Relaxed structures: GeScSbSe4

Sheets with different numbers of (0001) layers were taken from layered GeScSbSe4, stacked as in the bulk. Indices refer to the conventional cell of the ordered crystal (R3m). Each sheet stands free in vacuum, and its atoms and in-plane lattice relaxed.

A sheet of GeScSbSe4 (R3m), 1 layer, relaxed in PBE+D3(BJ) (VASP):
7
Lattice="3.8682 0 0 -1.9341 3.3499 0 0 0 22.873" pbc="T T F"
Se 1.934 1.117 6.484
Ge 0 0 7.81
Se 0 2.233 9.532
Se 1.934 1.117 11.134
Sb 0 0 12.902
Sc 0 2.233 15.076
Se 1.934 1.117 16.38

A sheet of GeScSbSe4 (R3m), 2 layers, relaxed in PBE+D3(BJ) (VASP):
14
Lattice="3.8656 0 0 -1.9328 3.3477 0 0 0 35.6425" pbc="T T F"
Se 1.933 1.116 6.474
Ge 0 0 7.8
Se 0 2.232 9.523
Se 1.933 1.116 11.125
Sb 0 0 12.897
Sc 0 2.232 15.057
Se 1.933 1.116 16.367
Se 0 0 19.269
Ge 0 2.232 20.593
Se 1.933 1.116 22.306
Se 0 0 23.912
Sb 0 2.232 25.682
Sc 1.933 1.116 27.856
Se 0 0 29.162
